Relaxed structures: HfNb2Te6

Sheets with different numbers of layers were taken from layered HfNb2Te6, stacked as in the bulk. Each sheet stands free in vacuum, and its atoms and in-plane lattice relaxed.

HfNb2Te6 (C2/m), relaxed in r2SCAN+D3(BJ):
{"group": "C2/m", "cell": {"a": 14.89, "b": 3.702, "c": 9.478, "beta": 108.67}, "sites": [["Hf", "2a", 0, 0, 0], ["Nb", "4i", 0.1452, 0.5, 0.299], ["Te", "4i", 0.0098, 0, 0.3113], ["Te", "4i", 0.1497, 0.5, 0.0162], ["Te", "4i", 0.2016, 0.5, 0.6226]]}

HfNb2Te6 (C2/m), relaxed in rVV10:
{"group": "C2/m", "cell": {"a": 15.07, "b": 3.75, "c": 9.598, "beta": 108.72}, "sites": [["Hf", "2a", 0, 0, 0], ["Nb", "4i", 0.1436, 0.5, 0.2968], ["Te", "4i", 0.0085, 0, 0.3121], ["Te", "4i", 0.1503, 0.5, 0.0149], ["Te", "4i", 0.2019, 0.5, 0.6222]]}

HfNb2Te6 (C2/m), relaxed in r2SCAN+rVV10:
{"group": "C2/m", "cell": {"a": 14.939, "b": 3.708, "c": 9.502, "beta": 108.79}, "sites": [["Hf", "2a", 0, 0, 0], ["Nb", "4i", 0.1452, 0.5, 0.299], ["Te", "4i", 0.0102, 0, 0.3111], ["Te", "4i", 0.1494, 0.5, 0.0164], ["Te", "4i", 0.2018, 0.5, 0.6225]]}

A sheet of HfNb2Te6 (C2/m), 1 layer, relaxed in r2SCAN+D3(BJ):
9
Lattice="3.7566 0 0 -1.8783 9.8319 0 0 0 16.9979" pbc="T T F"
Te 1.878 5.491 6.618
Te 0 2.272 6.749
Te 0 8.666 6.712
Hf 0 0 8.499
Nb 1.878 3.465 8.502
Nb 0 6.366 8.496
Te 1.878 7.559 10.249
Te 1.878 1.166 10.286
Te 0 4.341 10.38

A sheet of HfNb2Te6 (C2/m), 1 layer, relaxed in rVV10:
9
Lattice="3.7831 0 0 -1.8915 9.9328 0 0 0 16.9979" pbc="T T F"
Te 1.892 5.547 6.565
Te 0 2.302 6.724
Te 0 8.747 6.682
Hf 0 0 8.499
Nb 1.892 3.522 8.507
Nb 0 6.411 8.491
Te 1.892 1.185 10.316
Te 1.892 7.631 10.274
Te 0 4.386 10.433

A sheet of HfNb2Te6 (C2/m), 1 layer, relaxed in r2SCAN+rVV10:
9
Lattice="3.7544 0 0 -1.8772 9.8252 0 0 0 16.9979" pbc="T T F"
Te 1.877 5.487 6.617
Te 0 2.271 6.749
Te 0 8.659 6.712
Hf 0 0 8.499
Nb 1.877 3.464 8.503
Nb 0 6.362 8.495
Te 1.877 7.554 10.249
Te 1.877 1.166 10.286
Te 0 4.338 10.381

A sheet of HfNb2Te6 (C2/m), 2 layers, relaxed in r2SCAN+D3(BJ):
18
Lattice="3.7585 0 0 -1.8792 9.8276 0 0 0 23.7727" pbc="T T F"
Te 1.879 5.498 6.62
Te 0 2.309 6.747
Te 0 8.651 6.694
Hf 0 0.018 8.458
Nb 1.879 3.499 8.528
Nb 0 6.352 8.515
Te 1.879 1.166 10.243
Te 1.879 7.581 10.23
Te 0 4.354 10.401
Te 0 8.689 13.372
Te 0 2.049 13.529
Te 1.879 5.462 13.542
Nb 1.879 9.544 15.245
Hf 1.879 3.198 15.315
Nb 0 6.691 15.258
Te 1.879 0.906 17.026
Te 0 4.392 17.078
Te 1.879 7.545 17.153

A sheet of HfNb2Te6 (C2/m), 2 layers, relaxed in rVV10:
18
Lattice="3.7942 0 0 -1.8971 9.9548 0 0 0 23.7727" pbc="T T F"
Te 1.897 5.565 6.544
Te 0 8.748 6.638
Te 0 2.344 6.697
Hf 0 0.016 8.423
Nb 1.897 3.563 8.507
Nb 0 6.408 8.487
Te 1.897 1.183 10.241
Te 1.897 7.673 10.225
Te 0 4.405 10.427
Te 0 8.806 13.345
Te 0 2.074 13.532
Te 1.897 5.539 13.547
Hf 1.897 3.241 15.35
Nb 0 6.804 15.286
Nb 1.897 9.649 15.266
Te 1.897 0.913 17.075
Te 0 4.464 17.134
Te 1.897 7.646 17.229

A sheet of HfNb2Te6 (C2/m), 2 layers, relaxed in r2SCAN+rVV10:
18
Lattice="3.7597 0 0 -1.8799 9.8308 0 0 0 23.7727" pbc="T T F"
Te 1.88 5.502 6.611
Te 0 2.313 6.739
Te 0 8.656 6.689
Hf 0 0.022 8.451
Nb 1.88 3.502 8.52
Nb 0 6.356 8.506
Te 1.88 1.171 10.238
Te 1.88 7.586 10.224
Te 0 4.358 10.395
Te 0 8.689 13.377
Te 0 2.045 13.535
Te 1.88 5.461 13.549
Hf 1.88 3.195 15.322
Nb 0 6.691 15.266
Nb 1.88 9.545 15.252
Te 1.88 0.904 17.033
Te 0 4.391 17.083
Te 1.88 7.545 17.161
